Relaxed structures: In2Al3P2As3

One point defect at a time was put into In2Al3P2As3: Al vacancy (next to 2 As and 2 P); Al-on-P antisite (next to 4 Al); P vacancy (next to 2 Al and 2 In). The perfect cell has 30 atoms. Its lattice was held, and the atoms relaxed.

A neutral Al vacancy (next to 2 As and 2 P) in In2Al3P2As3 (Cm), 30-atom cell, relaxed in r2SCAN:
29
Lattice="-6.7256 6.1165 -0.0009 6.7256 6.1165 0.0009 4.8903 0 -8.7106" pbc="T T T"
P 7.25 4.078 -8.663
P 0.505 6.102 -8.41
P 7.231 8.17 -8.409
In 7.859 6.045 -7.141
In 1.133 8.227 -7.142
In 1.179 4.078 -7.022
As 3.785 4.078 -6.678
As 10.453 6.13 -6.716
As 3.727 8.141 -6.717
In 4.292 10.194 -5.224
In 4.277 2.037 -5.106
In 4.278 6.118 -5.106
As 6.871 6.094 -4.655
As 0.146 8.178 -4.656
As 0.12 4.078 -4.612
Al 0.6 2.036 -3.325
Al 0.6 6.119 -3.325
Al 0.619 10.194 -3.291
As 3.063 10.194 -2.912
As 3.004 2.056 -2.799
As 3.004 6.099 -2.799
Al -3.022 6.121 -1.64
Al 3.704 8.151 -1.639
P -0.651 2.024 -1.286
P -0.651 6.131 -1.286
P -0.687 10.194 -1.344
Al 0.022 4.078 -0.169
Al 6.723 6.058 -0.191
Al -0.003 8.214 -0.192

A neutral Al vacancy (next to 2 As and 2 P) in In2Al3P2As3 (Cm), 30-atom cell, relaxed in PBEsol:
29
Lattice="-6.7142 6.1069 0.0008 6.7142 6.1069 -0.0008 4.8841 0 -8.6754" pbc="T T T"
P 0.499 6.087 -8.377
P 7.213 8.162 -8.378
In 7.842 6.016 -7.148
In 1.128 8.233 -7.147
In 1.208 4.071 -6.992
As 3.815 4.071 -6.652
As 10.423 6.142 -6.678
As 3.709 8.108 -6.677
In 4.277 10.178 -5.21
In 4.264 2.047 -5.033
In 4.264 6.096 -5.033
As 6.869 6.077 -4.652
As 0.155 8.173 -4.651
As 0.118 4.071 -4.601
Al 0.616 2.03 -3.312
Al 0.616 6.112 -3.312
Al 0.606 10.178 -3.256
As 3.055 10.178 -2.897
As 3.011 2.163 -2.697
As 3.011 5.979 -2.697
Al -3.025 6.129 -1.642
Al 3.689 8.121 -1.643
P -0.655 2.016 -1.285
P -0.655 6.126 -1.285
P -0.766 10.178 -1.338
Al 0.05 4.071 -0.199
Al 6.7 6.042 -0.197
Al -0.014 8.208 -0.196
P 2.419 4.071 -0.102

A neutral Al-on-P antisite (next to 4 Al) in In2Al3P2As3 (Cm), 30-atom cell, spin-polarized, relaxed in r2SCAN:
30
Lattice="-6.7256 6.1165 -0.0009 6.7256 6.1165 0.0009 4.8903 0 -8.7106" pbc="T T T"
P 0.55 6.16 -8.426
P 7.276 8.112 -8.425
P 7.11 4.078 -8.328
In 1.097 4.078 -7.081
In 7.92 6.098 -7.01
In 1.195 8.174 -7.011
As 3.797 0.003 -6.758
As 3.797 8.152 -6.758
As 3.663 4.078 -6.705
In 4.266 2.06 -5.187
In 4.266 6.095 -5.187
In 4.356 10.194 -5.245
As 0.153 4.078 -4.649
As 6.82 6.083 -4.603
As 0.095 8.189 -4.604
Al 0.593 2.03 -3.372
Al 0.593 6.125 -3.372
Al 0.782 10.194 -3.317
As 2.989 2.031 -2.9
As 2.989 6.125 -2.9
As 3.15 10.194 -2.915
Al -3.017 6.14 -1.683
Al 3.708 8.132 -1.682
Al 3.497 4.078 -1.583
P -0.655 2.126 -1.344
P -0.655 6.03 -1.344
Al -0.76 10.194 -1.18
Al 0.088 0.192 -0.219
Al 0.088 7.963 -0.219
Al -0.064 4.078 -0.118

A neutral Al-on-P antisite (next to 4 Al) in In2Al3P2As3 (Cm), 30-atom cell, spin-polarized, relaxed in PBEsol:
30
Lattice="-6.7142 6.1069 0.0008 6.7142 6.1069 -0.0008 4.8841 0 -8.6754" pbc="T T T"
P 0.565 6.157 -8.383
P 7.279 8.092 -8.384
P 7.092 4.071 -8.283
In 1.086 4.071 -7.057
In 7.912 6.081 -6.972
In 1.197 8.169 -6.971
As 10.512 6.101 -6.756
As 3.798 8.148 -6.755
As 3.645 4.071 -6.676
In 4.266 2.051 -5.178
In 4.266 6.092 -5.178
In 4.344 10.178 -5.227
As 0.149 4.071 -4.636
As 6.807 6.055 -4.578
As 0.092 8.195 -4.577
Al 0.592 2.021 -3.371
Al 0.592 6.122 -3.371
Al 0.757 10.178 -3.222
As 2.987 2.028 -2.901
As 2.987 6.115 -2.901
As 3.145 10.178 -2.903
Al -3.006 6.135 -1.677
Al 3.708 8.115 -1.678
Al 3.476 4.071 -1.577
P -0.65 2.125 -1.347
P -0.65 6.018 -1.347
Al -0.795 10.178 -1.122
Al 0.115 0.195 -0.241
Al 0.115 7.948 -0.241
Al -0.068 4.071 -0.116

A neutral P vacancy (next to 2 Al and 2 In) in In2Al3P2As3 (Cm), 30-atom cell, spin-polarized, relaxed in r2SCAN:
29
Lattice="-6.7256 6.1165 -0.0009 6.7256 6.1165 0.0009 4.8903 0 -8.7106" pbc="T T T"
Al 5 8.155 -8.702
P 7.247 4.091 -8.376
P 0.522 6.103 -8.377
In 0.907 3.755 -7.282
In 7.633 6.439 -7.281
In 1.175 8.155 -7.018
As 3.575 4.054 -6.75
As 10.3 6.14 -6.75
As 3.772 8.155 -6.611
In 4.28 2.039 -5.254
In 4.292 6.034 -5.182
In 4.292 10.277 -5.182
As 0.144 4.082 -4.665
As 6.869 6.112 -4.664
As 0.114 8.155 -4.613
Al 0.621 2.039 -3.369
Al 0.602 6.112 -3.335
Al 0.602 10.199 -3.335
As 3.058 2.039 -2.902
As 3.033 6.078 -2.823
As 3.033 10.232 -2.823
Al 3.925 8.155 -1.965
Al 3.735 4.02 -1.596
Al -2.991 6.174 -1.596
P -0.575 2.039 -1.277
P -0.575 6.154 -1.243
P -0.575 10.156 -1.243
Al 0.024 4.09 -0.097
Al 6.75 6.104 -0.096

A neutral P vacancy (next to 2 Al and 2 In) in In2Al3P2As3 (Cm), 30-atom cell, spin-polarized, relaxed in PBEsol:
29
Lattice="-6.7142 6.1069 0.0008 6.7142 6.1069 -0.0008 4.8841 0 -8.6754" pbc="T T T"
P 7.254 4.108 -8.339
P 0.539 6.07 -8.338
In 1.007 3.716 -7.313
In 7.721 6.462 -7.314
In 1.168 8.143 -6.998
As 3.608 4.071 -6.696
As 10.322 6.107 -6.697
As 3.771 8.143 -6.6
In 4.281 2.036 -5.226
In 4.3 6.056 -5.123
In 4.3 10.229 -5.123
As 0.172 4.054 -4.709
As 6.886 6.125 -4.71
As 0.12 8.143 -4.598
Al 0.586 2.036 -3.351
Al 0.623 6.082 -3.354
Al 0.623 10.203 -3.354
As 3.032 2.036 -2.894
As 3.035 6.114 -2.786
As 3.035 10.172 -2.786
Al 3.706 4.031 -1.615
Al -3.008 6.147 -1.615
Al 3.766 8.143 -1.594
P -0.603 2.036 -1.251
P -0.593 6.105 -1.281
P -0.593 10.18 -1.281
Al 0.04 4.07 -0.093
Al 6.754 6.108 -0.094
Al -0.052 8.143 -0.099
